Relaxed structures from a DFT study of interstitial Ni in Pb2ZrTiO6 (R3m)

They can include metastable forms and reference structures, such as a clean host or a free molecule. Learned potentials proposed many of the starting structures, and made any amorphous part.

A periodic cell (NiO36Pb12Ti6Zr6, charge +2), relaxed in r2SCAN:
61
Lattice="5.7339 -6.621 -4.7477 -2.867 8.2762 -4.7477 5.7339 6.621 4.7477" pbc="T T T"
O 4.2 2.447 -7.621
Ni 1.403 4.118 -6.416
Ti 2.935 1.614 -6.298
O 1.375 5.671 -5.355
O 4.254 0.818 -5.273
O 2.707 3.3 -5.332
O 7.14 5.715 -5.325
O 4.337 5.79 -5.29
O 5.651 -1.704 -5.211
Pb 3.079 -1.572 -4.888
Pb 5.803 3.45 -4.862
Zr 5.798 0.077 -3.887
Zr 2.871 4.949 -3.947
Zr 8.597 5.044 -3.874
Pb 6.209 -3.046 -2.971
O 4.203 -0.826 -2.866
O 5.686 1.78 -2.852
O 4.275 3.993 -2.888
O 6.993 4.179 -2.869
O 2.749 6.684 -2.902
O 8.458 6.799 -2.886
O 4.192 9.001 -2.875
O 7.253 -0.862 -2.827
O 1.281 4.128 -2.817
O 1.498 9.02 -2.822
O 7.16 9.177 -2.714
Pb 8.765 1.685 -2.469
Pb 3.093 1.765 -2.539
Pb 0.218 6.617 -2.513
Pb 5.819 6.665 -2.448
Ti 2.848 -1.599 -1.539
Ti 8.645 -1.639 -1.502
Ti 0.063 3.327 -1.531
Ti 5.785 3.328 -1.527
Ti 2.866 8.299 -1.527
O 4.293 2.458 -0.58
O 5.58 4.962 -0.566
O 1.432 7.404 -0.581
O 7.189 7.361 -0.552
O 2.843 -0.05 -0.515
O 8.62 -0.025 -0.521
O 10.033 2.444 -0.527
O 1.364 2.462 -0.477
O 7.14 2.515 -0.532
O 4.27 7.438 -0.523
O 2.856 9.895 -0.501
O 4.266 12.421 -0.534
Pb 3.089 5.047 -0.169
Pb 5.817 -0.036 -0.087
Pb 0.122 0.134 -0.129
Pb 5.405 9.777 0.04
Zr 2.951 1.629 0.846
Zr 8.555 1.649 0.776
Zr 5.838 6.595 0.857
O 2.871 3.4 1.864
O 7.23 5.576 1.893
O 4.259 5.714 1.887
O 5.644 8.318 1.947
O 8.692 3.295 2.017
O 4.26 10.69 1.981
Pb 5.756 3.412 2.29

A periodic cell (NiO36Pb12Ti6Zr6, charge +2, atomic moments summing to 1.9 μB), relaxed in r2SCAN:
61
Lattice="5.7339 -6.621 -4.7477 -2.867 8.2762 -4.7477 5.7339 6.621 4.7477" pbc="T T T"
O 4.216 2.415 -7.596
Ni 1.342 4.081 -6.408
Ti 2.927 1.609 -6.259
O 4.264 0.791 -5.271
O 2.782 3.258 -5.277
O 7.123 5.71 -5.309
O 1.363 5.755 -5.289
O 4.306 5.762 -5.312
O 5.658 -1.7 -5.217
Pb 3.027 -1.602 -4.823
Pb 5.736 3.46 -4.833
Zr 5.762 0.077 -3.886
Zr 2.845 4.955 -3.916
Zr 8.573 5.042 -3.875
O 4.187 -0.862 -2.861
O 4.296 4.024 -2.874
O 7.028 4.102 -2.863
O 2.772 6.685 -2.858
O 4.189 8.994 -2.896
Pb 6.236 -3.004 -2.754
O 7.181 -0.925 -2.817
O 5.636 1.752 -2.816
O 1.296 4.092 -2.797
O 8.51 6.745 -2.845
O 1.497 9.034 -2.802
O 7.161 9.062 -2.795
Pb 8.701 1.734 -2.495
Pb 3.045 1.781 -2.526
Pb 0.177 6.641 -2.497
Pb 5.8 6.73 -2.448
Ti 2.855 -1.587 -1.505
Ti 8.704 -1.614 -1.513
Ti 0.048 3.328 -1.456
Ti 5.762 3.328 -1.52
Ti 2.876 8.287 -1.513
O 4.245 2.513 -0.56
O 9.991 2.457 -0.565
O 5.6 4.958 -0.551
O 2.84 -0.017 -0.516
O 8.573 -0.029 -0.546
O 1.344 2.439 -0.469
O 7.109 2.481 -0.537
O 1.438 7.426 -0.546
O 7.184 7.361 -0.538
O 4.298 7.458 -0.537
O 2.947 9.906 -0.517
O 4.258 12.447 -0.525
Pb 3.074 5.003 -0.179
Pb 5.809 -0.053 -0.083
Pb 0.108 0.123 -0.057
Pb 5.437 9.796 0.138
Zr 8.56 1.637 0.777
Zr 2.942 1.62 0.862
Zr 5.809 6.579 0.86
O 2.774 3.408 1.861
O 7.21 5.643 1.923
O 4.202 5.718 1.887
O 5.607 8.344 1.894
O 4.287 10.659 1.92
O 8.555 3.321 1.963
Pb 5.899 3.341 2.297

A periodic cell (NiO36Pb12Ti6Zr6, charge +4), relaxed in r2SCAN:
61
Lattice="5.7339 -6.621 -4.7477 -2.867 8.2762 -4.7477 5.7339 6.621 4.7477" pbc="T T T"
O 4.125 2.537 -7.571
Ti 2.924 1.593 -6.272
Ni 1.239 4.03 -6.279
O 4.265 0.829 -5.256
O 2.582 3.259 -5.254
O 1.32 5.619 -5.312
O 4.28 5.646 -5.322
O 7.084 5.646 -5.337
O 5.628 -1.692 -5.228
Pb 3.018 -1.518 -4.863
Pb 5.741 3.494 -4.89
Zr 5.785 0.062 -3.884
Zr 2.848 4.955 -3.89
Zr 8.542 5.08 -3.899
O 4.123 9.042 -2.959
O 4.27 3.959 -2.885
O 7.022 4.102 -2.855
O 8.504 6.814 -2.884
O 4.155 -0.876 -2.844
O 1.269 4.163 -2.764
O 2.789 6.702 -2.836
Pb 6.201 -3.089 -2.712
O 7.11 -0.945 -2.718
O 5.652 1.694 -2.737
O 1.457 9.139 -2.636
O 7.039 9.129 -2.599
Pb 8.675 1.723 -2.534
Pb 3.068 1.766 -2.544
Pb 0.142 6.473 -2.493
Pb 5.771 6.748 -2.447
Ti 8.704 -1.617 -1.563
Ti 2.824 8.239 -1.6
Ti 2.825 -1.584 -1.527
Ti 5.769 3.323 -1.543
Ti 0.055 3.314 -1.448
O 10.007 2.397 -0.583
O 5.53 4.961 -0.557
O 4.43 7.614 -0.565
O 8.492 -0.082 -0.487
O 1.358 2.432 -0.492
O 4.234 2.503 -0.531
O 7.108 2.499 -0.513
O 7.253 7.233 -0.53
O 1.51 7.399 -0.489
O 3.078 9.929 -0.504
O 4.233 12.481 -0.504
O 2.804 -0.061 -0.447
Pb 5.92 -0.02 -0.242
Pb 3.053 4.889 -0.201
Pb 0.211 0.101 -0.131
Pb 5.284 9.735 0.108
Zr 8.561 1.632 0.746
Zr 5.815 6.544 0.838
Zr 2.955 1.601 0.87
O 2.754 3.439 1.818
O 5.647 8.389 1.818
O 7.203 5.586 1.922
O 4.156 5.795 1.906
O 4.294 10.684 1.89
O 8.603 3.22 2.106
Pb 5.884 3.216 2.279

A periodic cell (NiO36Pb12Ti6Zr6, charge +4, atomic moments summing to 1.8 μB), relaxed in r2SCAN:
61
Lattice="5.7339 -6.621 -4.7477 -2.867 8.2762 -4.7477 5.7339 6.621 4.7477" pbc="T T T"
O 4.154 2.486 -7.582
Ni 1.325 4.071 -6.364
Ti 2.932 1.588 -6.284
O 2.625 3.283 -5.297
O 1.346 5.636 -5.341
O 4.282 5.701 -5.325
O 7.101 5.663 -5.331
O 5.606 -1.706 -5.198
O 4.244 0.819 -5.248
Pb 3.038 -1.549 -4.862
Pb 5.769 3.477 -4.869
Zr 5.778 0.065 -3.88
Zr 2.85 4.951 -3.91
Zr 8.553 5.052 -3.88
O 4.247 3.972 -2.874
O 2.756 6.703 -2.877
O 8.472 6.805 -2.881
O 4.146 9.028 -2.906
Pb 6.25 -3.051 -2.789
O 7.15 -0.939 -2.768
O 4.16 -0.839 -2.835
O 5.661 1.73 -2.777
O 1.243 4.171 -2.77
O 6.978 4.157 -2.849
O 1.475 9.094 -2.717
O 7.096 9.163 -2.654
Pb 3.08 1.741 -2.549
Pb 8.723 1.687 -2.533
Pb 0.188 6.515 -2.484
Pb 5.785 6.711 -2.428
Ti 2.831 -1.596 -1.532
Ti 8.698 -1.624 -1.532
Ti 0.035 3.31 -1.459
Ti 5.765 3.32 -1.533
Ti 2.845 8.268 -1.542
O 10.002 2.391 -0.567
O 4.234 2.488 -0.552
O 5.532 4.964 -0.557
O 2.787 -0.066 -0.465
O 8.511 -0.069 -0.488
O 1.337 2.455 -0.461
O 7.108 2.524 -0.507
O 7.201 7.292 -0.539
O 1.448 7.394 -0.54
O 4.334 7.517 -0.532
O 2.937 9.903 -0.49
O 4.25 12.422 -0.508
Pb 3.069 4.922 -0.205
Pb 5.88 -0.063 -0.146
Pb 0.182 0.116 -0.124
Pb 5.339 9.764 0.125
Zr 8.539 1.639 0.746
Zr 2.956 1.591 0.862
Zr 5.811 6.559 0.857
O 2.777 3.412 1.846
O 7.197 5.575 1.928
O 4.179 5.765 1.919
O 5.639 8.35 1.89
O 4.242 10.658 1.944
O 8.649 3.256 2.052
Pb 5.852 3.257 2.307

A periodic cell (NiO36Pb12Ti6Zr6), relaxed in r2SCAN:
61
Lattice="5.7339 -6.621 -4.7477 -2.867 8.2762 -4.7477 5.7339 6.621 4.7477" pbc="T T T"
O 4.145 2.544 -7.637
O 3.136 -0.001 -7.522
Ti 2.788 1.705 -6.332
Ni 1.355 4.378 -6.227
O 5.559 -1.662 -5.265
O 4.31 0.934 -5.27
O 2.706 3.303 -5.306
O 4.345 5.731 -5.302
O 7.173 5.85 -5.252
O 1.391 6.057 -5.088
Pb 2.905 -1.49 -4.883
Pb 5.643 3.372 -4.788
Zr 5.711 0.06 -3.9
Zr 2.788 4.977 -3.916
Zr 8.561 4.969 -3.871
O 7.183 8.56 -3.043
Pb 6.159 -3.159 -2.936
O 7.198 -0.925 -2.882
O 4.15 -0.785 -2.85
O 4.306 3.98 -2.901
O 5.833 1.758 -2.83
O 7.026 4.158 -2.824
O 3.058 6.709 -2.826
O 1.501 8.956 -2.837
O 4.241 9.107 -2.849
O 1.335 4.169 -2.747
Pb 2.894 1.774 -2.48
Pb -0.139 6.562 -2.483
Pb 5.641 6.605 -2.5
Pb 8.577 1.636 -2.387
Ti 8.634 -1.658 -1.487
Ti 2.893 -1.61 -1.502
Ti 0.017 3.312 -1.539
Ti 5.77 3.301 -1.474
Ti 2.798 8.232 -1.543
O 8.437 -0.002 -0.578
O 2.679 0.074 -0.586
O 4.323 2.414 -0.567
O 10.101 2.365 -0.505
O 7.191 2.531 -0.497
O 1.432 2.604 -0.469
O 5.589 4.931 -0.52
O 7.226 7.327 -0.547
O 1.494 7.367 -0.532
O 4.325 7.487 -0.517
O 2.887 9.913 -0.548
O 4.285 12.416 -0.537
Pb 0.095 -0.02 -0.175
Pb 5.889 0 -0.083
Pb 2.962 5.029 -0.115
Pb 5.364 9.712 -0.068
Zr 2.944 1.608 0.846
Zr 8.722 1.64 0.929
Zr 5.755 6.595 0.878
O 2.905 3.396 1.884
O 7.182 5.607 1.873
O 4.182 5.803 1.919
O 5.836 8.338 1.946
O 4.321 10.621 1.925
O 8.65 3.364 2.026
Pb 5.879 3.329 2.289

A periodic cell (NiO36Pb12Ti6Zr6, charge +1, atomic moments summing to 1 μB), relaxed in r2SCAN:
61
Lattice="5.7339 -6.621 -4.7477 -2.867 8.2762 -4.7477 5.7339 6.621 4.7477" pbc="T T T"
O 2.985 0.141 -7.619
O 4.185 2.562 -7.608
Ni 1.376 4.095 -6.379
Ti 2.876 1.626 -6.249
O 4.337 0.868 -5.307
O 4.349 5.725 -5.325
O 1.396 5.832 -5.264
O 7.178 5.819 -5.298
O 5.596 -1.687 -5.234
O 2.794 3.243 -5.224
Pb 2.944 -1.611 -4.819
Pb 5.671 3.399 -4.816
Zr 5.728 0.047 -3.869
Zr 2.812 4.952 -3.92
Zr 8.547 5.016 -3.861
Pb 6.212 -3.127 -2.869
O 5.808 1.784 -2.871
O 4.291 3.987 -2.879
O 3.008 6.705 -2.876
O 4.179 9.12 -2.867
O 7.205 -0.895 -2.84
O 4.141 -0.774 -2.844
O 1.315 4.182 -2.758
O 6.993 4.209 -2.836
O 1.488 8.952 -2.817
O 7.168 9.014 -2.76
Pb 2.924 1.781 -2.496
Pb -0.029 6.53 -2.462
Pb 8.607 1.644 -2.442
Pb 5.677 6.644 -2.443
Ti 2.86 -1.617 -1.494
Ti 8.664 -1.649 -1.499
Ti 0.013 3.308 -1.514
Ti 5.747 3.32 -1.51
Ti 2.805 8.255 -1.533
O 4.309 2.41 -0.588
O 1.492 7.326 -0.559
O 2.707 -0.011 -0.522
O 8.471 -0.015 -0.532
O 10.055 2.401 -0.543
O 1.403 2.522 -0.488
O 7.166 2.54 -0.544
O 5.559 4.959 -0.548
O 7.249 7.302 -0.536
O 4.335 7.496 -0.545
O 2.851 9.895 -0.508
O 4.298 12.36 -0.543
Pb 5.871 -0.051 -0.09
Pb 0.137 0.079 -0.075
Pb 2.991 5.04 -0.131
Pb 5.342 9.766 -0.003
Zr 8.609 1.645 0.823
Zr 2.965 1.617 0.859
Zr 5.778 6.597 0.885
O 2.908 3.417 1.858
O 8.622 3.369 1.944
O 7.172 5.597 1.91
O 4.166 5.831 1.901
O 5.775 8.354 1.923
O 4.29 10.689 1.955
Pb 5.872 3.327 2.29

A periodic cell (NiO36Pb12Ti6Zr6, charge +3, atomic moments summing to 1 μB), relaxed in r2SCAN:
61
Lattice="5.7339 -6.621 -4.7477 -2.867 8.2762 -4.7477 5.7339 6.621 4.7477" pbc="T T T"
O 4.173 2.451 -7.581
Ni 1.336 4.086 -6.368
Ti 2.923 1.597 -6.288
O 2.653 3.289 -5.303
O 1.346 5.649 -5.338
O 4.295 5.714 -5.308
O 7.1 5.666 -5.322
O 5.608 -1.699 -5.207
O 4.226 0.812 -5.243
Pb 3.041 -1.539 -4.875
Pb 5.761 3.481 -4.868
Zr 5.775 0.067 -3.878
Zr 2.853 4.951 -3.906
Zr 8.565 5.047 -3.88
O 4.269 3.985 -2.882
O 2.753 6.696 -2.871
O 8.46 6.785 -2.867
O 4.166 9.014 -2.895
Pb 6.235 -3.054 -2.798
O 7.15 -0.936 -2.771
O 4.148 -0.836 -2.847
O 5.637 1.727 -2.776
O 1.273 4.147 -2.759
O 6.999 4.125 -2.848
O 1.487 9.08 -2.746
O 7.116 9.166 -2.675
Pb 3.086 1.748 -2.548
Pb 8.734 1.708 -2.521
Pb 0.185 6.534 -2.49
Pb 5.775 6.706 -2.434
Ti 2.823 -1.591 -1.539
Ti 8.686 -1.626 -1.521
Ti 0.046 3.314 -1.466
Ti 5.77 3.316 -1.53
Ti 2.847 8.268 -1.527
O 9.984 2.419 -0.569
O 4.222 2.503 -0.556
O 5.543 4.955 -0.553
O 2.791 -0.054 -0.485
O 8.529 -0.065 -0.488
O 7.094 2.505 -0.494
O 7.183 7.313 -0.534
O 1.433 7.4 -0.544
O 4.307 7.488 -0.524
O 2.93 9.897 -0.492
O 4.236 12.442 -0.516
O 1.322 2.447 -0.444
Pb 3.081 4.931 -0.195
Pb 5.872 -0.06 -0.122
Pb 0.174 0.106 -0.116
Pb 5.368 9.756 0.101
Zr 8.55 1.635 0.755
Zr 2.951 1.593 0.862
Zr 5.802 6.561 0.856
O 2.777 3.406 1.851
O 7.193 5.573 1.915
O 4.179 5.746 1.918
O 5.615 8.342 1.898
O 4.259 10.661 1.932
O 8.646 3.259 2.055
Pb 5.838 3.269 2.302

A periodic cell (NiO36Pb12Ti6Zr6, charge +4), relaxed in r2SCAN:
61
Lattice="5.7339 -6.621 -4.7477 -2.867 8.2762 -4.7477 5.7339 6.621 4.7477" pbc="T T T"
O 1.643 2.525 -7.614
O 4.377 2.256 -7.43
Ti 2.836 1.761 -6.36
O 7.156 5.598 -5.339
O 1.426 5.663 -5.331
O 4.358 5.688 -5.307
O 4.255 0.607 -5.202
O 5.48 -1.849 -5.121
O 2.895 3.144 -5.126
Pb 5.576 3.511 -4.974
Pb 3.246 -1.419 -4.537
Zr 5.867 0.134 -3.871
Zr 2.774 4.909 -3.899
O 3.081 -3.093 -3.066
O 2.98 6.761 -3.001
O 7.361 -0.877 -2.87
O 1.749 -0.743 -2.906
O 5.848 1.85 -2.901
Pb 5.278 6.832 -2.884
O 1.61 9.127 -2.855
O 4.466 4.195 -2.844
O 4.45 -0.879 -2.726
O 7.292 4.15 -2.665
O 8.561 6.545 -2.734
O 4.394 9.035 -2.699
Pb 5.662 -3.143 -2.591
Pb 2.671 1.684 -2.575
Pb 8.579 1.894 -2.567
O 1.454 4.137 -2.601
Pb -0.174 6.657 -2.481
Ti -0.023 3.312 -1.584
Ti 5.664 3.257 -1.564
Ni 7.328 5.685 -1.622
Ti 2.801 8.292 -1.565
Ti 8.572 -1.676 -1.547
Ti 2.873 -1.639 -1.447
O 10.062 2.237 -0.689
O 1.452 7.268 -0.671
O 7.217 7.275 -0.67
O 7.139 2.312 -0.575
O 4.264 7.273 -0.576
O 4.371 12.352 -0.593
O 1.348 2.313 -0.524
O 4.346 2.528 -0.498
O 6.024 4.91 -0.545
O 8.704 -0.2 -0.358
O 3.025 -0.083 -0.449
O 2.932 9.765 -0.422
Pb 5.558 0.058 -0.209
Pb 2.871 5.071 -0.177
Pb 5.586 9.859 -0.239
Zr 2.917 11.576 0.674
Zr 2.781 1.644 0.837
Zr 8.537 1.701 0.763
Zr 5.717 6.605 0.796
O 5.924 8.358 1.77
O 4.447 10.624 1.827
O 2.947 3.345 1.89
Pb 5.463 3.321 2.05
O 4.387 5.641 1.956
Pb 5.512 6.775 4.473

A periodic cell (NiO36Pb12Ti6Zr6, charge +4, atomic moments summing to 1.8 μB), relaxed in r2SCAN:
61
Lattice="5.7339 -6.621 -4.7477 -2.867 8.2762 -4.7477 5.7339 6.621 4.7477" pbc="T T T"
O 1.633 2.518 -7.606
O 4.356 2.249 -7.484
Ti 2.847 1.736 -6.352
O 7.171 5.6 -5.359
O 4.297 0.651 -5.252
O 1.45 5.691 -5.311
O 4.374 5.696 -5.293
O 2.914 3.155 -5.152
O 5.676 -1.821 -5.134
Pb 5.589 3.51 -4.954
Pb 3.234 -1.55 -4.584
Zr 5.827 0.114 -3.888
Zr 2.774 4.897 -3.908
O 2.973 6.749 -2.986
O 3.046 -3.169 -2.926
O 1.715 -0.756 -2.866
O 5.868 1.843 -2.895
Pb 5.221 6.857 -2.902
O 7.378 -0.827 -2.849
O 4.469 4.183 -2.85
O 8.53 6.565 -2.771
O 1.599 9.123 -2.831
O 4.447 -0.915 -2.749
O 7.253 4.174 -2.703
O 4.38 9.018 -2.708
Pb 5.64 -3.181 -2.559
Pb 2.642 1.641 -2.58
O 1.47 4.103 -2.633
Pb 8.561 1.9 -2.528
Pb -0.158 6.675 -2.482
Ni 7.249 5.718 -1.696
Ti 8.571 -1.664 -1.563
Ti -0.003 3.341 -1.572
Ti 5.654 3.251 -1.56
Ti 2.865 -1.642 -1.471
Ti 2.793 8.298 -1.548
O 1.474 7.268 -0.654
O 7.216 7.28 -0.672
O 1.373 2.285 -0.557
O 10.068 2.291 -0.648
O 7.17 2.361 -0.574
O 5.989 4.924 -0.572
O 4.282 7.285 -0.597
O 4.38 12.379 -0.56
O 3.059 -0.073 -0.462
O 4.359 2.511 -0.487
O 2.953 9.76 -0.399
O 8.708 -0.2 -0.341
Pb 11.256 0.151 -0.253
Pb 5.537 0.038 -0.222
Pb 2.808 5.079 -0.183
Pb 5.586 9.844 -0.228
Zr 2.928 11.586 0.666
Zr 2.784 1.644 0.829
Zr 8.548 1.705 0.795
Zr 5.719 6.594 0.792
O 5.912 8.36 1.755
O 2.928 3.358 1.879
O 4.447 10.657 1.868
Pb 5.454 3.335 2.049
O 4.388 5.641 1.963

A periodic cell (NiO36Pb12Ti6Zr6, charge +1, atomic moments summing to 1 μB), relaxed in r2SCAN:
61
Lattice="5.7339 -6.621 -4.7477 -2.867 8.2762 -4.7477 5.7339 6.621 4.7477" pbc="T T T"
O 4.157 2.536 -7.555
Ti 2.865 1.694 -6.235
O 4.386 5.613 -5.278
O 1.425 5.78 -5.256
O 7.19 5.81 -5.307
O 5.616 -1.752 -5.205
O 4.268 0.828 -5.244
O 2.776 3.24 -5.218
Pb 5.745 3.334 -4.861
Pb 2.944 -1.64 -4.798
Pb 0.039 3.379 -4.813
Ni 1.382 7.395 -4.04
Zr 5.793 -0.015 -3.934
Zr 8.547 4.928 -3.922
Zr 2.898 4.967 -3.882
O 7.003 4.1 -2.852
O 8.711 6.687 -2.882
O 4.141 -0.819 -2.826
O 5.665 1.664 -2.772
O 4.3 3.954 -2.824
O 1.311 4.086 -2.823
O 2.882 6.69 -2.83
O 7.184 8.911 -2.812
O 1.452 8.982 -2.768
O 4.249 9.113 -2.798
O 7.073 -0.961 -2.687
Pb 8.87 1.69 -2.551
Pb 5.972 -3.246 -2.514
Pb 3.094 1.732 -2.526
Pb 5.728 6.825 -2.496
Pb -0.344 6.355 -2.39
Ti 2.88 -1.668 -1.548
Ti 8.692 -1.686 -1.53
Ti 0.087 3.24 -1.486
Ti 5.77 3.381 -1.515
Ti 2.852 8.25 -1.52
Pb 6.135 0.27 -0.613
O 10.06 2.386 -0.552
O 7.18 7.342 -0.553
O 4.302 7.415 -0.568
O 8.535 -0.05 -0.512
O 1.412 2.431 -0.511
O 4.303 2.414 -0.545
O 7.14 2.498 -0.506
O 5.587 4.916 -0.481
O 2.798 9.883 -0.525
O 4.349 12.277 -0.545
O 2.771 -0.09 -0.427
O 1.518 7.361 -0.439
Pb 3.021 5.037 -0.154
Pb 0.115 0.006 -0.05
Zr 2.927 1.667 0.876
Zr 8.677 1.654 0.87
Zr 5.792 6.611 0.861
O 2.832 3.431 1.871
O 8.591 3.399 1.89
O 4.102 5.849 1.866
O 5.634 8.359 1.891
O 4.319 10.694 1.922
O 7.165 5.649 1.957
Pb 5.95 3.206 2.244

A periodic cell (NiO36Pb12Ti6Zr6), relaxed in r2SCAN:
61
Lattice="5.7339 -6.621 -4.7477 -2.867 8.2762 -4.7477 5.7339 6.621 4.7477" pbc="T T T"
O 4.235 2.199 -7.703
Ti 2.873 1.651 -6.265
O 2.911 3.329 -5.39
O 5.754 -1.753 -5.323
O 4.277 0.796 -5.281
O 4.096 5.94 -5.314
O 1.319 5.761 -5.185
O 6.931 5.736 -5.09
Pb 5.921 3.37 -4.954
Zr 5.658 0.009 -3.872
Zr 2.912 4.897 -3.924
Zr 8.667 4.908 -3.906
O 7.212 -0.995 -2.965
O 7.196 3.849 -2.954
O 1.436 3.931 -2.869
O 4.471 4.102 -2.871
O 7.247 8.949 -2.896
O 4.17 9.046 -2.88
O 4.3 -1.006 -2.765
O 2.827 6.623 -2.794
O 1.391 8.893 -2.849
O 5.788 1.62 -2.671
O 8.464 6.544 -2.744
Pb 5.954 6.596 -2.678
Pb 5.82 -3.195 -2.562
Pb 2.544 1.492 -2.624
Pb 0.007 6.81 -2.565
Pb 8.425 1.657 -2.541
Pb 3.294 11.374 -2.501
Ti 8.594 -1.719 -1.555
Ti -0.059 3.246 -1.553
Ti 2.903 8.224 -1.572
Ti 2.942 -1.696 -1.52
Ti 5.714 3.316 -1.538
O 6.133 5.117 -0.847
O 2.794 -0.007 -0.621
O 8.406 -0.006 -0.582
O 10.047 2.404 -0.57
Pb 2.451 5.126 -0.574
O 2.791 9.903 -0.625
O 4.215 12.491 -0.553
O 1.396 2.408 -0.537
O 7.211 2.586 -0.499
O 1.422 7.406 -0.527
O 4.242 7.434 -0.504
O 7.17 7.596 -0.485
O 4.362 2.675 -0.364
Pb 0.124 -0.053 -0.171
Pb 5.864 -0.109 -0.174
Pb 8.489 4.892 -0.198
Pb 5.861 9.757 -0.076
Zr 2.88 1.632 0.806
Zr 8.681 1.585 0.794
Zr 5.648 6.445 0.752
Ni 4.13 4.047 1.034
O 7.299 5.726 1.769
O 4.407 10.572 1.843
O 5.839 8.219 1.884
O 8.562 3.305 1.957
O 4.254 5.667 2.036
O 2.674 3.187 2.153

A periodic cell (NiO78Pb26Ti13Zr13, charge +2), relaxed in r2SCAN:
131
Lattice="11.4679 -3.3105 4.7477 8.6009 1.6552 -9.4954 2.867 8.2762 9.4954" pbc="T T T"
O 9.989 2.434 -7.606
Ti 8.66 1.654 -6.251
O 10.07 0.836 -5.297
O 7.188 0.856 -5.324
O 12.937 0.858 -5.301
O 15.814 0.863 -5.299
O 8.589 3.33 -5.324
Pb 11.593 3.298 -4.79
Zr 11.538 0.01 -3.85
Zr 17.266 0.018 -3.862
Zr 8.719 4.945 -3.875
O 13.042 -0.857 -2.854
O 15.733 -0.899 -2.886
O 18.758 -0.897 -2.872
O 5.667 1.84 -2.916
O 11.488 1.761 -2.857
O 17.234 1.76 -2.852
O 7.111 4.122 -2.9
O 10.168 4.066 -2.853
O 12.859 4.1 -2.865
Pb 8.775 1.641 -2.455
Pb 14.449 1.727 -2.491
Pb 11.574 6.665 -2.436
Ti 14.381 -1.645 -1.518
Ti 5.802 3.272 -1.532
Ti 17.245 3.344 -1.522
Ti 11.518 3.353 -1.494
O 2.87 0.01 -0.552
O 8.632 0.035 -0.557
O 4.359 2.43 -0.564
O 7.189 2.528 -0.56
O 10.083 2.478 -0.562
O 12.942 2.512 -0.561
O 15.8 2.489 -0.583
O 11.453 4.988 -0.571
O 12.964 7.423 -0.559
O 14.404 -0.023 -0.545
O 18.648 2.501 -0.536
O 17.192 4.975 -0.537
O 10.111 7.492 -0.546
Pb 17.372 0.094 -0.098
Pb 14.512 5.064 -0.084
Pb 0.062 0.016 -0.027
Pb 11.459 0.016 -0.04
Pb 5.811 0.073 -0.041
Pb 8.699 5.038 -0.046
Zr 14.306 1.63 0.772
Zr 2.924 1.653 0.892
Zr 8.647 1.702 0.883
Zr 11.543 6.633 0.887
Pb 17.742 3.613 1.836
O 7.254 5.734 1.846
O 5.785 -1.515 1.905
O 11.485 -1.536 1.897
O 4.388 0.744 1.903
O 7.089 0.847 1.877
O 10.124 0.779 1.899
O 12.816 0.795 1.854
O 2.859 3.398 1.94
O 8.635 3.444 1.875
O 20.14 3.419 1.876
O 13.031 5.649 1.863
O 9.979 5.777 1.869
O 15.726 5.778 1.858
O 18.774 5.779 1.869
O 11.532 8.37 1.901
O 15.818 0.914 1.998
O 14.456 3.31 1.986
Pb 8.678 -1.619 2.305
Pb 14.401 -1.627 2.333
Pb 11.507 3.348 2.325
Pb 5.833 3.365 2.302
Pb 8.659 8.313 2.292
Pb 14.441 8.388 2.315
Ni 15.764 2.473 3.055
Ti 11.487 0.013 3.237
Ti 8.64 5.001 3.236
Ti 14.327 5.035 3.235
Ti 5.801 0.036 3.258
Ti 20.173 5.013 3.277
O 17.097 1.68 4.126
O 15.752 4.026 4.117
O 10.07 -0.808 4.187
O 12.941 -0.784 4.194
O 5.743 1.685 4.186
O 11.505 1.675 4.195
O 10.049 4.148 4.168
O 4.33 4.166 4.214
O 7.189 4.161 4.165
O 12.903 4.181 4.187
O 18.706 4.165 4.156
O 8.624 6.635 4.189
O 14.408 6.605 4.213
O 20.126 6.66 4.172
Pb 8.654 1.678 4.701
Pb 5.837 6.662 4.697
Pb 11.494 6.694 4.731
Pb 17.294 6.653 4.698
Pb 14.051 1.534 4.817
Zr 5.786 3.347 5.63
Zr 17.222 3.312 5.577
Zr 11.465 3.383 5.639
Zr 8.633 8.33 5.612
O 7.261 2.407 6.628
O 9.944 2.473 6.622
O 5.785 5.083 6.641
O 11.444 5.118 6.641
O 17.161 5.07 6.56
O 4.427 7.4 6.645
O 7.126 7.43 6.638
O 12.841 7.447 6.641
O 10.141 7.464 6.623
O 12.941 2.465 6.687
O 15.691 2.474 6.668
Pb 14.454 4.949 7.041
Pb 11.55 0.032 7.088
Pb 8.669 5.058 7.053
Ti 14.426 1.675 8.012
Ti 5.779 6.65 7.996
Ti 11.517 6.654 8.005
O 12.925 0.853 8.939
O 18.644 5.733 8.881
O 7.193 5.795 8.939
O 15.798 5.781 8.908
O 10.036 5.858 8.914
O 14.303 3.329 8.958
O 12.905 5.799 8.952
Pb 11.727 3.373 9.365
Zr 14.42 5.003 10.386
Zr 8.661 5.057 10.369
O 12.877 4.106 11.369
